Orthorhombic MoNb5N6 from first principles

This crystal was derived from HfNb5N6 (Cmmm; itself made from NbN by substitution) by replacing Hf by Ti, then replacing Ti by Mo.

We optimised the atoms and lattice with plane-wave PBE in GPAW, keeping the symmetry. For comparison we relaxed it with the machine-learned potential SevenNet-0.

Computing times, on virtual CPUs of a shared server
Method | k-points | One run
PBE (GPAW) | 8×8×7 | 4.5 min on 8 CPUs
SCAN (VASP) | 8×8×7 | not given
SevenNet-0 | n/a | under 1 s on 1 CPU
One run is the wall time to compute the 12-atom cell from scratch, at fixed geometry with those k-points, plus any analysis of its bands, orbitals and charges, which differs between methods.

A machine-learned potential finds that this structure, once disturbed, distorts and gains at least 91 meV per atom. The density of states is a broadened average over interpolated bands, and can be 20% or more from the value at the Fermi level itself.

The crystal is orthorhombic (Cmmm). Its primitive cell in POSCAR format:
MoNb5N6
1.0
2.2017 -6.5963 0
2.2017 6.5963 0
0 0 4.3914
N Nb Mo
6 5 1
Direct
0 0 0
0.3327 0.6673 0
0.6673 0.3327 0
0.5 0.5 0.5
0.8322 0.1678 0.5
0.1678 0.8322 0.5
0.3364 0.6636 0.5
0.6636 0.3364 0.5
0 0 0.5
0.8361 0.1639 0
0.1639 0.8361 0
0.5 0.5 0

Method | Formation energy (eV/atom) | Volume per atom (Å³) | Bulk modulus (GPa) | Density of states within 0.4 eV of E_F (states/eV per atom)
PBE | −0.846 | 10.63 | n/a | 0.51
SevenNet-0 | −0.834 | 10.98 | 307 | n/a

It has no band gap in PBE, and the states at the Fermi level are mainly Nb d and Mo d.

At 0 K, SevenNet-0 finds it unstable, with imaginary vibration at the zone centre (down to 136i cm⁻¹).